Relaxed structures: Ti2CN

In Ti2CN, one C atom in 7 was replaced by O or P. All runs used one cell of 28 atoms, in which the atoms and the lattice relaxed.

P substituting for C in Ti2CN (R-3m), 1 in 7, relaxed in PBEsol (Quantum ESPRESSO):
{"group": "R-3", "cell": {"a": 8.044, "c": 14.908}, "sites": [["C", "18f", 0.0462, 0.2364, 0.1668], ["N", "3a", 0, 0, 0], ["N", "18f", 0.0526, 0.2398, 0.666], ["P", "3b", 0, 0, 0.5], ["Ti", "6c", 0, 0, 0.2485], ["Ti", "18f", 0.0458, 0.2363, 0.9153], ["Ti", "18f", 0.0471, 0.2553, 0.4119]]}
